Crystal record: Ti4CuAl3 (R3m)

The starting structure is that of Al (Fm-3m), with 1/2 of the Al replaced by Ti and 1/8 of the Al replaced by Cu in one ordered arrangement.

Our DFT code relaxed the cell in r2SCAN, with our DFT code's soft PAW datasets, plane waves to 500 eV, Gaussian smearing of 0.1 eV. That geometry also served for the hybrid HSE06 (our DFT code). A copy was also relaxed with PBEsol (our DFT code) and the machine-learned potential PET-OMAD-S.

Computing times, on virtual CPUs of a shared AMD EPYC server
Method | k-points | One run
r2SCAN (our DFT code) | 13×13×13 | 2.2 min on 4 CPUs
r2SCAN (VASP) | 13×13×13 | not given
PBEsol (our DFT code) | 13×13×13 | 75 s on 2 CPUs
r2SCAN (our DFT code, second run) | 13×13×13 | 2.4 min on 1 CPU
HSE06 (our DFT code) | 12×12×12 | 3.4 min on 16 CPUs
HSE03 (our DFT code) | 12×12×12 | 4.7 min on 16 CPUs
PET-OMAD-S | n/a | under 1 s on 1 CPU
PBEsol+DMFT (w2dynamics) | 14×14×14 | not given
One run is the wall time to compute the 8-atom cell from scratch, at fixed geometry with those k-points, plus any analysis of its bands, orbitals and charges, which differs between methods. DMFT's k-points and times are for primitive cells, which can have fewer atoms, and one run covers its bands and all the iterations of its loop.

HSE06 tends to make a metal's bands too wide and its moments too large, so a GGA is often nearer to measurement. The density of states is a broadened average over interpolated bands, and can be 20% or more from the value at the Fermi level itself.

The crystal is trigonal (R3m). Its primitive cell in fractional coordinates:
a, b, c = 2.867, 2.867, 18.085 Å; α, β, γ = 94.55°, 90°, 120°
Al 0.6208 0.2417 0.8625
Al 0.8789 0.7578 0.6366
Al 0.1267 0.2534 0.38
Ti 0.9974 0.9948 0.9922
Ti 0.5028 0.0056 0.5085
Ti 0.7497 0.4994 0.2492
Ti 0.3737 0.7473 0.121
Cu 0.25 0.5 0.75

At 0 K, PET-OMAD-S finds almost no stiffness against one strain.

Property | r2SCAN | HSE06 | PBEsol | PET-OMAD-S
Formation energy (eV/atom) | −0.124 | n/a | −0.121 | −0.131
Volume per atom (Å³) | 16.02 | n/a | 15.71 | 15.63
Density of states at E_F (states/eV per atom) | 0.73 | 0.50 | 0.80 | n/a
Highest phonon at Γ (cm⁻¹) | n/a | n/a | 322 | 320

It has no band gap in r2SCAN, and the states at the Fermi level are mainly Ti d. It has none in HSE06 or HSE03 either. Dynamical mean-field theory (PBEsol+DMFT in w2dynamics; U = 3.7 eV and J = 0.57 eV on Ti d) describes the paramagnet at 600 K. Such results depend on U and J. The paramagnet is a Fermi liquid. It has a mass enhancement of 1.2 and no large unscreened d moment.